Relaxed structures: La2TiCoO6

In La2TiCoO6, every La atom was replaced by Y, Pr, Lu or Bi. Each began in the structure of La2TiCoO6, and the atoms and the lattice relaxed within its symmetry.

La2TiCoO6 (Fm-3m), spin-polarized, unstable to distortion according to a learned potential, relaxed in PBEsol (VASP):
{"group": "Fm-3m", "cell": {"a": 7.69}, "sites": [["Co", "4a", 0, 0, 0], ["La", "8c", 0.25, 0.25, 0.25], ["O", "24e", 0, 0, 0.25], ["Ti", "4b", 0, 0, 0.5]]}

Lu2TiCoO6 (Fm-3m), held on the lattice of La2TiCoO6, spin-polarized, relaxed in PBEsol (VASP):
{"group": "Fm-3m", "cell": {"a": 7.69}, "sites": [["Co", "4a", 0, 0, 0], ["Lu", "8c", 0.25, 0.25, 0.25], ["O", "24e", 0, 0, 0.2491], ["Ti", "4b", 0, 0, 0.5]]}
